Crystal record: AgAu3Ge (C2/c)

AgAu3Ge was built from AgAu3Sn (C2/c) by replacing Sn by Ge.

The DFT code relaxed the cell in PBEsol, with the DFT code's soft PAW datasets, plane waves to 420 eV, Gaussian smearing of 0.1 eV. A copy was also relaxed with the hybrid HSE06 and r2SCAN.

Computing times, on virtual CPUs of a shared AMD EPYC server
Method | k-points | One run
PBEsol | 7×7×6 | 83 s on 1 CPU
r2SCAN | 7×7×6 | 73 s on 1 CPU
HSE06 | 7×7×6 | 78 s on 12 CPUs
One run is the wall time to compute the 10-atom cell from scratch, at fixed geometry with those k-points, plus any analysis of its bands, orbitals and charges, which differs between methods.

HSE06 tends to make a metal's bands too wide and its moments too large, so a GGA is often nearer to measurement. The density of states is a broadened average over interpolated bands, and can be 20% or more from the value at the Fermi level itself.

The crystal is monoclinic (C2/c). Its primitive cell in extended XYZ format, in Å:
10
Lattice="2.4793 -7.2264 0.0306 2.4793 7.2264 0.0306 -1.4555 0 4.7495" pbc="T T T"
Ag 1.388 -5.066 3.593
Ag 2.115 5.066 1.218
Ge 1.388 -2.1 3.593
Ge 2.115 2.1 1.218
Au 1.388 0.752 3.593
Au 2.115 -0.752 1.218
Au 1.388 3.609 3.593
Au 2.115 -3.609 1.218
Au 1.388 6.475 3.593
Au 2.115 -6.475 1.218

Formation energy (eV/atom): PBEsol gives 0.002, HSE06 gives 0.047, r2SCAN gives 0.067
Volume per atom (Å³): PBEsol gives 17.08, HSE06 gives 17.69, r2SCAN gives 17.68
Density of states at E_F (states/eV per atom): PBEsol gives 0.30, HSE06 gives 0.24, r2SCAN gives 0.27
Highest phonon at Γ (cm⁻¹): PBEsol gives 158, r2SCAN gives 147

It has no band gap in PBEsol. It has none in HSE06 either. The machine-learned potential PET-OMat-S has no result, as it relaxes the parent to another structure.

At 0 K, PBEsol finds almost no stiffness against one strain.